Tetragonal Ta2MnNi from first principles

Ta2MnNi was modelled from Ta2MnRu (P4/mmm) by replacing Ru by Ni.

Method
Structure relaxed by PBEsol in the program VASP. Relaxed separately: the machine-learned potential PET-OMat-S and r2SCAN (VASP).

Computing times, on virtual CPUs of a shared Intel Xeon server
Method | k-points | One run
PBEsol (VASP) | 12×12×6 | 64 s on 1 CPU
r2SCAN (VASP) | 12×12×6 | 81 s on 4 CPUs
RPA@PBEsol (VASP) | n/a | 58 min on 8 CPUs
PET-OMat-S | n/a | under 1 s on 1 CPU
One run is the wall time to compute the 4-atom cell from scratch, at fixed geometry with those k-points, plus any analysis of its bands, orbitals and charges, which differs between methods. The RPA's time for a cell covers about twenty starts of its program, on the primitive cell and several k-meshes, which count as one run.

A machine-learned potential finds that this structure, once disturbed, distorts and gains at least 13 meV per atom. The properties listed below are for a state with no moment on Mn or Ni. The formation energy's elemental references include antiferromagnetic fcc Mn. The Fermi velocity is from interpolated bands, which at times puts it 10 to 20% too low. The density of states is a broadened average over interpolated bands, and can be 20% or more from the value at the Fermi level itself.

Properties
Property | PBEsol | PET-OMat-S | r2SCAN
Formation energy (eV/atom) | −0.163 | −0.169 | −0.068
Volume per atom (Å³) | 13.97 | 14.46 | 14.23
Bulk modulus (GPa) | n/a | 218 | n/a
Density of states at E_F (states/eV per atom) | 0.93 | n/a | 0.89
Mean Fermi velocity (10⁵ m/s) | 3.2 | n/a | 3.3

It has no band gap in PBEsol, and the states at the Fermi level are mainly Ta d, Ni d and Mn d.

Stability
At 0 K, PET-OMat-S finds it unstable, with imaginary vibration in a supercell of 16 atoms (down to 64i cm⁻¹). The RPA's numerical error is about 5 meV per atom in a crystal with a clear gap and 15 in one without (40 in a magnetic metal), or at times three times that, so it doesn't resolve smaller differences. Its formation energies count from magnetic elements whose own energies can be 0.1 to 0.2 eV per atom off. In RPA@PBEsol (VASP), at the PBEsol geometry and so with some strain energy, this crystal's formation energy from the elements is −0.133 eV/atom.

Structure
The crystal is tetragonal (P4/mmm). Its primitive cell in POSCAR format:
Ta2MnNi
1.0
3.0379 0 0
0 3.0379 0
0 0 6.0554
Mn Ni Ta
1 1 2
Direct
0.5 0.5 0
0.5 0.5 0.5
0 0 0.2462
0 0 0.7538